Relaxed structures: Y3PS2

One point defect at a time was put into Y3PS2: S-on-P antisite; P interstitial. The perfect cell has 24 atoms. Its lattice was held, and the atoms relaxed.

A neutral S-on-P antisite in Y3PS2 (P-3m1), 24-atom cell, relaxed in r2SCAN (VASP):
{"group": "P-3m1", "cell": {"a": 7.893, "c": 9.658}, "sites": [["P", "3f", 0, 0.5, 0.5], ["S", "1b", 0, 0, 0.5], ["S", "2d", "1/3", "2/3", 0.1636], ["S", "6i", 0.166, 0.332, 0.835], ["Y", "1a", 0, 0, 0], ["Y", "2d", "1/3", "2/3", 0.6631], ["Y", "3e", 0, 0.5, 0], ["Y", "6i", 0.1693, 0.3385, 0.3357]]}

A neutral S-on-P antisite in Y3PS2 (P-3m1), 24-atom cell, relaxed in PBEsol (Quantum ESPRESSO):
{"group": "P-3m1", "cell": {"a": 7.794, "c": 9.534}, "sites": [["P", "3f", 0, 0.5, 0.5], ["S", "1b", 0, 0, 0.5], ["S", "2d", "1/3", "2/3", 0.1642], ["S", "6i", 0.1662, 0.3323, 0.8349], ["Y", "1a", 0, 0, 0], ["Y", "2d", "1/3", "2/3", 0.6646], ["Y", "3e", 0, 0.5, 0], ["Y", "6i", 0.1685, 0.337, 0.3347]]}

A neutral P interstitial in Y3PS2 (P-3m1), 24-atom cell, relaxed in r2SCAN (VASP):
25
Lattice="7.8929 0 0 -3.9465 6.8355 0 0 0 9.6577" pbc="T T T"
S 1.999 1.047 1.589
S 5.894 1.047 1.589
S 3.946 4.454 1.565
S 0 4.469 1.874
Y 0 2.165 3.241
Y 3.946 2.173 3.245
Y -1.982 5.611 3.254
Y 1.982 5.611 3.254
P 1.992 3.316 4.772
P 5.901 3.316 4.772
P 0 6.75 4.806
P 3.946 6.737 4.765
Y 0 4.417 6.271
Y 3.946 4.465 6.315
Y 1.942 1.056 6.36
Y 5.951 1.056 6.36
P 0 1.996 7.951
S 3.946 2.183 8.032
S -2.238 5.734 7.957
S 2.238 5.734 7.957
S 0 4.462 8.782
Y 2.003 3.28 9.637
Y 5.89 3.28 9.637
Y 3.946 6.822 9.637
Y 0 6.795 9.657

A neutral P interstitial in Y3PS2 (P-3m1), 24-atom cell, relaxed in PBEsol (Quantum ESPRESSO):
25
Lattice="7.7944 0 0 -3.8972 6.7501 0 0 0 9.5338" pbc="T T T"
Y 2.01 3.233 0
Y 5.784 3.233 0
S 1.974 1.03 1.573
S 5.821 1.03 1.573
S 3.897 4.413 1.56
S 0 4.417 1.827
Y 0 2.139 3.183
Y 3.897 2.153 3.184
Y -1.959 5.548 3.198
Y 1.959 5.548 3.198
P 1.967 3.277 4.706
P 5.827 3.277 4.706
P 0 6.677 4.733
P 3.897 6.657 4.718
Y 0 4.383 6.177
Y 1.927 1.048 6.289
Y 5.867 1.048 6.289
Y 3.897 4.405 6.25
P 0 1.994 7.852
S 3.897 2.15 7.92
S -2.186 5.653 7.861
S 2.186 5.653 7.861
S 0 4.357 8.664
Y 0 6.696 9.531
Y 3.897 6.735 9.521
